Relaxed structures: CaCuO2

Hydrostatic pressure was applied to CaCuO2. The atoms and the lattice relaxed at each pressure.

CaCuO2 (P4/mmm), relaxed in PBE+D3 (Quantum ESPRESSO):
{"group": "P4/mmm", "cell": {"a": 3.853, "c": 3.15}, "sites": [["Ca", "1d", 0.5, 0.5, 0.5], ["Cu", "1a", 0, 0, 0], ["O", "2f", 0, 0.5, 0]]}

CaCuO2 (P4/mmm), at 5 GPa, relaxed in PBEsol (our DFT code):
{"group": "P4/mmm", "cell": {"a": 3.787, "c": 3.082}, "sites": [["Ca", "1d", 0.5, 0.5, 0.5], ["Cu", "1a", 0, 0, 0], ["O", "2f", 0, 0.5, 0]]}

CaCuO2 (P4/mmm), at 5 GPa, relaxed in PBE+D3 (Quantum ESPRESSO):
{"group": "P4/mmm", "cell": {"a": 3.821, "c": 3.081}, "sites": [["Ca", "1d", 0.5, 0.5, 0.5], ["Cu", "1a", 0, 0, 0], ["O", "2f", 0, 0.5, 0]]}

CaCuO2 (P4/mmm), at 5 GPa, relaxed in r2SCAN (our DFT code):
{"group": "P4/mmm", "cell": {"a": 3.803, "c": 3.099}, "sites": [["Ca", "1d", 0.5, 0.5, 0.5], ["Cu", "1a", 0, 0, 0], ["O", "2f", 0, 0.5, 0]]}

CaCuO2 (P4/mmm), at 10 GPa, relaxed in PBEsol (our DFT code):
{"group": "P4/mmm", "cell": {"a": 3.761, "c": 3.025}, "sites": [["Ca", "1d", 0.5, 0.5, 0.5], ["Cu", "1a", 0, 0, 0], ["O", "2f", 0, 0.5, 0]]}

CaCuO2 (P4/mmm), at 10 GPa, relaxed in PBE+D3 (Quantum ESPRESSO):
{"group": "P4/mmm", "cell": {"a": 3.793, "c": 3.021}, "sites": [["Ca", "1d", 0.5, 0.5, 0.5], ["Cu", "1a", 0, 0, 0], ["O", "2f", 0, 0.5, 0]]}

CaCuO2 (P4/mmm), at 10 GPa, relaxed in r2SCAN (our DFT code):
{"group": "P4/mmm", "cell": {"a": 3.777, "c": 3.043}, "sites": [["Ca", "1d", 0.5, 0.5, 0.5], ["Cu", "1a", 0, 0, 0], ["O", "2f", 0, 0.5, 0]]}

CaCuO2 (P4/mmm), at 20 GPa, relaxed in PBEsol (our DFT code):
{"group": "P4/mmm", "cell": {"a": 3.718, "c": 2.93}, "sites": [["Ca", "1d", 0.5, 0.5, 0.5], ["Cu", "1a", 0, 0, 0], ["O", "2f", 0, 0.5, 0]]}

CaCuO2 (P4/mmm), at 20 GPa, relaxed in PBE+D3 (Quantum ESPRESSO):
{"group": "P4/mmm", "cell": {"a": 3.748, "c": 2.926}, "sites": [["Ca", "1d", 0.5, 0.5, 0.5], ["Cu", "1a", 0, 0, 0], ["O", "2f", 0, 0.5, 0]]}

CaCuO2 (P4/mmm), at 20 GPa, relaxed in r2SCAN (our DFT code):
{"group": "P4/mmm", "cell": {"a": 3.734, "c": 2.951}, "sites": [["Ca", "1d", 0.5, 0.5, 0.5], ["Cu", "1a", 0, 0, 0], ["O", "2f", 0, 0.5, 0]]}

CaCuO2 (P4/mmm), at 20 GPa, relaxed in PBE (SIESTA):
{"group": "P4/mmm", "cell": {"a": 3.776, "c": 2.968}, "sites": [["Ca", "1d", 0.5, 0.5, 0.5], ["Cu", "1a", 0, 0, 0], ["O", "2f", 0, 0.5, 0]]}
